Relaxed structures: MgCd2SeTe2

Hydrostatic pressure was applied to MgCd2SeTe2. The atoms and the lattice relaxed at each pressure.

MgCd2SeTe2 (Cm), relaxed in r2SCAN-L (VASP):
{"group": "Cm", "cell": {"a": 14.917, "b": 4.52, "c": 6.357, "beta": 114.99}, "sites": [["Cd", "2a", 0.174, 0.5, 0.6838], ["Cd", "2a", 0.3352, 0, 0.3152], ["Mg", "2a", 0.4904, 0.5, 0.0019], ["Se", "2a", 0.337, 0.5, 0.0839], ["Te", "2a", 0.1649, 0, 0.4073], ["Te", "2a", 0.4986, 0, 0.7579]]}

MgCd2SeTe2 (Cm), at 2 GPa, relaxed in r2SCAN (VASP):
{"group": "Cm", "cell": {"a": 14.719, "b": 4.459, "c": 6.26, "beta": 115.02}, "sites": [["Cd", "2a", 0.1744, 0.5, 0.6843], ["Cd", "2a", 0.3349, 0, 0.3151], ["Mg", "2a", 0.4899, 0.5, 0.0011], ["Se", "2a", 0.3365, 0.5, 0.0852], ["Te", "2a", 0.1653, 0, 0.4081], ["Te", "2a", 0.4989, 0, 0.7563]]}

MgCd2SeTe2 (Cm), at 2 GPa, relaxed in PBEsol (VASP):
{"group": "Cm", "cell": {"a": 14.634, "b": 4.426, "c": 6.216, "beta": 115.1}, "sites": [["Cd", "2a", 0.1746, 0.5, 0.6836], ["Cd", "2a", 0.3349, 0, 0.3158], ["Mg", "2a", 0.4895, 0.5, 0.0009], ["Se", "2a", 0.3354, 0.5, 0.0862], ["Te", "2a", 0.166, 0, 0.4093], ["Te", "2a", 0.4996, 0, 0.7543]]}

MgCd2SeTe2 (Cm), at 2 GPa, relaxed in r2SCAN-L (VASP):
{"group": "Cm", "cell": {"a": 14.728, "b": 4.46, "c": 6.258, "beta": 114.97}, "sites": [["Cd", "2a", 0.174, 0.5, 0.6839], ["Cd", "2a", 0.3354, 0, 0.3156], ["Mg", "2a", 0.49, 0.5, 0.0014], ["Se", "2a", 0.3371, 0.5, 0.0845], ["Te", "2a", 0.1646, 0, 0.4059], ["Te", "2a", 0.4988, 0, 0.7587]]}

MgCd2SeTe2 (Cm), at 4 GPa, relaxed in r2SCAN (VASP):
{"group": "Cm", "cell": {"a": 14.547, "b": 4.408, "c": 6.179, "beta": 115.0}, "sites": [["Cd", "2a", 0.1745, 0.5, 0.6844], ["Cd", "2a", 0.335, 0, 0.3151], ["Mg", "2a", 0.4898, 0.5, 0.0007], ["Se", "2a", 0.3367, 0.5, 0.0858], ["Te", "2a", 0.1649, 0, 0.4071], ["Te", "2a", 0.4991, 0, 0.757]]}

MgCd2SeTe2 (Cm), at 4 GPa, relaxed in PBEsol (VASP):
{"group": "Cm", "cell": {"a": 14.465, "b": 4.377, "c": 6.133, "beta": 115.09}, "sites": [["Cd", "2a", 0.1748, 0.5, 0.6835], ["Cd", "2a", 0.3351, 0, 0.3161], ["Mg", "2a", 0.4891, 0.5, 0.0003], ["Se", "2a", 0.3356, 0.5, 0.087], ["Te", "2a", 0.1655, 0, 0.4078], ["Te", "2a", 0.4999, 0, 0.7554]]}

MgCd2SeTe2 (Cm), at 4 GPa, relaxed in r2SCAN-L (VASP):
{"group": "Cm", "cell": {"a": 14.547, "b": 4.41, "c": 6.173, "beta": 114.98}, "sites": [["Cd", "2a", 0.1741, 0.5, 0.6836], ["Cd", "2a", 0.3357, 0, 0.3158], ["Mg", "2a", 0.4896, 0.5, 0.0008], ["Se", "2a", 0.3372, 0.5, 0.0853], ["Te", "2a", 0.1643, 0, 0.4047], ["Te", "2a", 0.4991, 0, 0.7598]]}

MgCd2SeTe2 (Cm), at 8 GPa, relaxed in r2SCAN (VASP):
{"group": "Cm", "cell": {"a": 14.27, "b": 4.333, "c": 6.036, "beta": 114.9}, "sites": [["Cd", "2a", 0.1749, 0.5, 0.6844], ["Cd", "2a", 0.3353, 0, 0.3155], ["Mg", "2a", 0.4892, 0.5, 0.9995], ["Se", "2a", 0.3369, 0.5, 0.0871], ["Te", "2a", 0.1642, 0, 0.4049], ["Te", "2a", 0.4995, 0, 0.7586]]}

MgCd2SeTe2 (Cm), at 8 GPa, relaxed in PBEsol (VASP):
{"group": "Cm", "cell": {"a": 14.177, "b": 4.306, "c": 5.985, "beta": 114.86}, "sites": [["Cd", "2a", 0.1643, 0.5, 0.6466], ["Cd", "2a", 0.3245, 0, 0.3314], ["Mg", "2a", 0.0125, 0, 0.0228], ["Se", "2a", 0.1644, 0, 0.4179], ["Te", "2a", 0.3356, 0.5, 0.0752], ["Te", "2a", 0.4988, 0, 0.7561]]}

MgCd2SeTe2 (Cm), at 8 GPa, relaxed in r2SCAN-L (VASP):
{"group": "Cm", "cell": {"a": 14.257, "b": 4.335, "c": 6.025, "beta": 114.79}, "sites": [["Cd", "2a", 0.1746, 0.5, 0.6834], ["Cd", "2a", 0.3361, 0, 0.3164], ["Mg", "2a", 0.4891, 0.5, 0.9997], ["Se", "2a", 0.3372, 0.5, 0.0866], ["Te", "2a", 0.1635, 0, 0.4024], ["Te", "2a", 0.4995, 0, 0.7614]]}
